Crystal record: Nd2Mn3Sn2Ge3 (Ibam)

The starting structure is that of Ce2Ir3Ge5 (Ibam), with Ce replaced by Nd, Ir replaced by Mn, and the Ge on one of its sites replaced by Sn.

VASP relaxed the atoms and the lattice in PBE, with PBE PAW potentials (Mn_pv, Ge_d, Sn_d, Nd_3), a 520 eV cutoff, Gaussian smearing of 0.1 eV and 5×5×5 k-points along the computed cell's own vectors. The spins are collinear and spin–orbit coupling is left out, so no moment has an orbital part. An atom's moment is the part within a sphere round it, so the atoms' moments needn't add up to the cell's. In a test, such moments on V to Ni lay typically 0.2 to 0.4 μB from measured ordered moments. In a test, a search of spin orders like the one below ended with antiparallel spins for three in four known antiferromagnets, and with parallel ones for seven in eight ferromagnets.

Computing times, on virtual CPUs of a shared Intel Xeon server
Method | k-points | Work | Runs | Total CPU time
PBE (VASP) | 5×5×5 | 1 cell of 20 atoms, relaxed | 12 | 27 h
A total includes any relaxation, mostly from another method's geometry, and further runs for band edges, spin states, other properties or references, whose cells and meshes can differ.

The 4f electrons of Nd are frozen in the core, as in Nd³⁺, so no computed moment includes theirs. By Hund's rules the free ion has 3.27 μB, from spin and orbit together, and a crystal's field can lower that. The PBE formation energy is against the pure elements, each relaxed by the same method, and has no fitted corrections. In a test on known compounds, such values lay typically 0.05 eV per atom from measured enthalpies, and over 0.18 in one case of ten. It doesn't show whether the crystal is stable against other compounds.

The crystal is orthorhombic, Ibam (No. 72), with a = 10.346 Å, b = 12.732 Å, c = 6.098 Å. These and the sites are of the conventional cell, and the computed one has 20 atoms.

Element | Site | Position | Spin moment in PBE, without the 4f electrons of Nd (μB)
Mn | 4a | 0, 0, 1/4 | −3.07
Mn | 8j | 0.4323, 0.1435, 0 | 2.51
Ge | 4b | 0, 1/2, 1/4 | −0.09
Ge | 8g | 0, 0.2126, 1/4 | −0.03
Sn | 8j | 0.1895, 0.0913, 0 | 0.00
Nd | 8j | 0.2332, 0.3539, 0 | −0.04

Net spin moment of the 20-atom cell, without the 4f electrons of Nd: PBE gives 3.38 μB
Formation energy: PBE gives −0.325 eV/atom
Volume: PBE gives 20.08 Å³ per atom

In PBE the state given has antiparallel spins that don't cancel, and no gap or one of under 0.1 eV. Its spins started with sizes of 4 μB on Mn. The crystal was first relaxed from a start with parallel spins, and two other patterns of signs were then tried at that geometry. The lower lay 7 meV per atom of Mn below the first state, so it was relaxed in its turn and is the one given. The first had parallel spins, with a net moment of 15.64 μB for this cell. So small a difference leaves the true order open. The relaxation kept the symmetry of the atoms and their starting spins. Any distortions of under 0.02 Å were then averaged out.